Relaxed structures: AuCuSn2

Biaxial strain was applied to AuCuSn2 in the (0001) plane. Positive strain is tensile. Indices refer to the conventional cell of the ordered crystal (P-3m1). The atoms and the rest of the lattice relaxed, so that the only stress is the imposed one.

AuCuSn2 (P-3m1), relaxed in PBEsol (VASP):
{"group": "P-3m1", "cell": {"a": 4.23, "c": 15.782}, "sites": [["Au", "1b", 0, 0, 0.5], ["Au", "2c", 0, 0, 0.3199], ["Cu", "1a", 0, 0, 0], ["Cu", "2c", 0, 0, 0.1545], ["Sn", "2d", "1/3", "2/3", 0.0771], ["Sn", "2d", "1/3", "2/3", 0.4105], ["Sn", "2d", "1/3", "2/3", 0.7695]]}

AuCuSn2 (P-3m1), +1% biaxial strain in the (0001) plane, relaxed in PBEsol (VASP):
{"group": "P-3m1", "cell": {"a": 4.273, "c": 15.681}, "sites": [["Au", "1b", 0, 0, 0.5], ["Au", "2c", 0, 0, 0.3202], ["Cu", "1a", 0, 0, 0], ["Cu", "2c", 0, 0, 0.1548], ["Sn", "2d", "1/3", "2/3", 0.0772], ["Sn", "2d", "1/3", "2/3", 0.4106], ["Sn", "2d", "1/3", "2/3", 0.7689]]}

AuCuSn2 (P-3m1), +2% biaxial strain in the (0001) plane, relaxed in PBEsol (VASP):
{"group": "P-3m1", "cell": {"a": 4.315, "c": 15.592}, "sites": [["Au", "1b", 0, 0, 0.5], ["Au", "2c", 0, 0, 0.3205], ["Cu", "1a", 0, 0, 0], ["Cu", "2c", 0, 0, 0.155], ["Sn", "2d", "1/3", "2/3", 0.0772], ["Sn", "2d", "1/3", "2/3", 0.4107], ["Sn", "2d", "1/3", "2/3", 0.7683]]}

AuCuSn2 (P-3m1), +3% biaxial strain in the (0001) plane, other dimensions held, relaxed in PBEsol (VASP):
{"group": "P-3m1", "cell": {"a": 4.357, "c": 15.781}, "sites": [["Au", "1b", 0, 0, 0.5], ["Au", "2c", 0, 0, 0.3204], ["Cu", "1a", 0, 0, 0], ["Cu", "2c", 0, 0, 0.1551], ["Sn", "2d", "1/3", "2/3", 0.0773], ["Sn", "2d", "1/3", "2/3", 0.4109], ["Sn", "2d", "1/3", "2/3", 0.7677]]}
